Computed properties of BaScS2F (P4/mmm)

The starting structure is a calculated one from the Alexandria database (agm001606005).

The geometry is from r2SCAN (our DFT code, 500 eV cutoff) under symmetry constraints. Single-point runs followed with the hybrid HSE06 (VASP). Values from PBEsol (our DFT code) follow a separate relaxation.

Computing times, on virtual CPUs of a shared AMD EPYC server
Method | k-points | One run
r2SCAN (our DFT code) | 5×5×6 | 17 s on 1 CPU
PBEsol (our DFT code) | 5×5×6 | 12 s on 1 CPU
LAK (VASP) | 5×5×6 | not given
mTASK (VASP) | 5×5×6 | not given
r2SCAN0+SOC (our DFT code) | 3×3×4 | 2 min on 2 CPUs
HSE06 (VASP) | 3×3×4 | not given
One run is the wall time to compute the 5-atom cell from scratch, at fixed geometry with those k-points, plus any analysis of its bands, orbitals and charges, which differs between methods.

The formation energy's elemental references include the S8 molecule. For the thermal conductivity, force constants were fitted to randomly displaced supercells, with k-meshes of their own, for the phonons' Boltzmann equation with three-phonon, four-phonon and isotope scattering. The crystal is perfect, ordered and at its 0 K volume, and conduction and scattering by electrons are left out. With r2SCAN or PBEsol, half of about 90 measured crystals came within a fifth and nine in ten within a factor of 2, not counting the softest and most anharmonic, for which no value is given. Heat that tunnels between modes is added, by Wigner's formula. A learned potential lacks long-range dipole forces, and is typically 10 to 25% from DFT.

The crystal is tetragonal (P4/mmm). Its primitive cell in POSCAR format:
BaScS2F
1.0
5.1057 0 0
0 5.1057 0
0 0 4.1536
F S Sc Ba
1 2 1 1
Direct
0.5 0.5 0
0 0.5 0.5
0.5 0 0.5
0.5 0.5 0.5
0 0 0

Property | r2SCAN | HSE06 | PBEsol
Band gap (eV) | 1.63 | 2.26 | 1.18
Formation energy (eV/atom) | −2.927 | n/a | −2.647
Volume per atom (Å³) | 21.66 | n/a | 20.99
Mean lattice thermal conductivity at 300 K (W/(m K)) | 4.75 | n/a | 4.10

In r2SCAN the gap is indirect; the valence edge is mainly S p; the conduction edge is mainly Sc d. r2SCAN0 typically makes a semiconductor's gap 0.7 eV too wide. The hybrid r2SCAN0+SOC in our DFT code disagrees on the band gap, giving 3.16 eV.

At 0 K, r2SCAN finds no imaginary vibration at the zone centre.